Relaxed structures: SrAl

The outermost plane of Al on both faces of a (11-20) film of SrAl was replaced by Ga, In or Sn. The film has 16 atoms in its cell. They relaxed, at the in-plane lattice that an earlier step gave it.

A (11-20) film of SrAl, about 9 Å thick, relaxed in PBEsol (our DFT code):
16
Lattice="8.6614 0.0001 0 -2.3044 7.3869 0 0 0 19.7013" pbc="T T F"
Al -0.364 1.222 6.44
Al 6.721 6.165 6.44
Sr 5.541 3.076 6.456
Sr 0.816 4.311 6.456
Sr 2.116 0.69 8.739
Al 7.857 2.43 8.719
Al -1.5 4.957 8.719
Sr 4.241 6.697 8.739
Al -0.348 1.264 10.983
Sr 5.394 3.003 10.962
Sr 0.963 4.383 10.962
Al 6.705 6.123 10.983
Sr 1.969 0.617 13.245
Sr 4.389 6.77 13.245
Al 7.873 2.472 13.261
Al -1.516 4.915 13.261

A (11-20) film of SrAl, about 9 Å thick, relaxed in optB88-vdW (CP2K):
16
Lattice="8.6614 0.0001 0 -2.3044 7.3869 0 0 0 19.7013" pbc="T T F"
Al -0.371 1.22 6.409
Sr 5.496 3.068 6.396
Sr 0.862 4.319 6.396
Al 6.728 6.167 6.409
Sr 2.173 0.721 8.733
Al 7.846 2.425 8.711
Al -1.489 4.962 8.711
Sr 4.184 6.666 8.733
Al -0.337 1.268 10.99
Sr 5.336 2.973 10.969
Sr 1.021 4.414 10.969
Al 6.694 6.119 10.99
Sr 2.014 0.626 13.305
Al 7.88 2.473 13.292
Al -1.523 4.914 13.292
Sr 4.343 6.761 13.305

A (11-20) film of SrAl, about 9 Å thick, with Ga for the outermost Al, relaxed in PBEsol (our DFT code):
16
Lattice="8.6614 0.0001 0 -2.3044 7.3869 0 0 0 19.8213" pbc="T T F"
Sr 5.608 3.113 6.499
Sr 0.749 4.274 6.499
Ga -0.363 1.187 6.557
Ga 6.72 6.2 6.557
Sr 2.117 0.695 8.788
Al 7.854 2.427 8.786
Al -1.497 4.96 8.786
Sr 4.24 6.692 8.788
Al -0.345 1.266 11.036
Sr 5.393 2.998 11.034
Sr 0.965 4.388 11.034
Al 6.702 6.12 11.036
Sr 1.901 0.58 13.322
Ga 7.872 2.507 13.264
Ga -1.515 4.88 13.264
Sr 4.456 6.806 13.322

A (11-20) film of SrAl, about 9 Å thick, with Ga for the outermost Al, relaxed in optB88-vdW (CP2K):
16
Lattice="8.6614 0.0001 0 -2.3044 7.3869 0 0 0 19.8213" pbc="T T F"
Sr 5.551 3.099 6.445
Sr 0.806 4.288 6.445
Ga -0.376 1.208 6.506
Ga -1.928 6.179 6.506
Sr 2.169 0.725 8.761
Al 7.836 2.43 8.791
Al -1.479 4.957 8.791
Sr 4.188 6.662 8.761
Al -0.327 1.264 11.03
Al 6.684 6.123 11.03
Sr 5.34 2.969 11.06
Sr 1.017 4.418 11.06
Ga -0.776 2.486 13.315
Ga -1.529 4.901 13.315
Sr 1.958 0.595 13.376
Sr 4.399 6.792 13.376

A (11-20) film of SrAl, about 9 Å thick, with In for the outermost Al, relaxed in PBEsol (our DFT code):
16
Lattice="8.6614 0.0001 0 -2.3044 7.3869 0 0 0 19.8213" pbc="T T F"
In -0.29 1.345 6.284
In 6.647 6.042 6.284
Sr 5.46 2.982 6.55
Sr 0.897 4.405 6.55
Sr 2.108 0.681 8.811
Al 7.857 2.445 8.792
Al -1.5 4.942 8.792
Sr 4.249 6.706 8.811
Al -0.348 1.248 11.029
Sr 5.401 3.012 11.01
Sr 0.956 4.375 11.01
Al 6.705 6.139 11.029
Sr 2.05 0.712 13.271
Sr 4.307 6.675 13.271
In 7.799 2.349 13.538
In -1.442 5.038 13.538

A (11-20) film of SrAl, about 9 Å thick, with In for the outermost Al, relaxed in optB88-vdW (CP2K):
16
Lattice="8.6614 0.0001 0 -2.3044 7.3869 0 0 0 19.8213" pbc="T T F"
In 0.044 1.43 6.177
In 6.313 5.957 6.177
Sr 5.443 2.771 6.505
Sr 0.914 4.616 6.505
Al 7.885 2.438 8.755
Al -1.528 4.949 8.755
Sr 2.169 0.706 8.852
Sr 4.188 6.681 8.852
Sr 5.34 2.987 10.97
Sr 1.017 4.4 10.97
Al -0.376 1.255 11.066
Al 6.733 6.132 11.066
Sr 2.066 0.922 13.316
Sr 4.291 6.465 13.316
In 7.465 2.263 13.644
In -1.108 5.124 13.644

A (11-20) film of SrAl, about 9 Å thick, with Sn for the outermost Al, relaxed in PBEsol (our DFT code):
16
Lattice="8.6614 0.0001 0 -2.3044 7.3869 0 0 0 19.8213" pbc="T T F"
Sn -0.352 1.361 6.296
Sn 6.709 6.026 6.296
Sr 5.44 3.012 6.577
Sr 0.917 4.375 6.577
Sr 2.087 0.68 8.762
Al 7.863 2.435 8.788
Al -1.506 4.952 8.788
Sr 4.27 6.707 8.762
Al -0.353 1.259 11.033
Al 6.71 6.128 11.033
Sr 5.422 3.014 11.059
Sr 0.935 4.373 11.059
Sr 2.069 0.681 13.245
Sr 4.288 6.705 13.245
Sn 7.861 2.333 13.525
Sn -1.504 5.054 13.525

A (11-20) film of SrAl, about 9 Å thick, with Sn for the outermost Al, relaxed in optB88-vdW (CP2K):
16
Lattice="8.6614 0.0001 0 -2.3044 7.3869 0 0 0 19.8213" pbc="T T F"
Sn -0.338 1.393 6.223
Sn 6.695 5.994 6.223
Sr 5.362 2.961 6.552
Sr 0.995 4.426 6.552
Sr 2.13 0.696 8.765
Al 7.863 2.438 8.783
Al -1.506 4.949 8.783
Sr 4.227 6.691 8.765
Al -0.354 1.255 11.039
Al 6.711 6.132 11.039
Sr 5.379 2.998 11.057
Sr 0.978 4.389 11.057
Sr 2.147 0.732 13.269
Sr 4.21 6.655 13.269
Sn 7.847 2.3 13.599
Sn -1.49 5.087 13.599
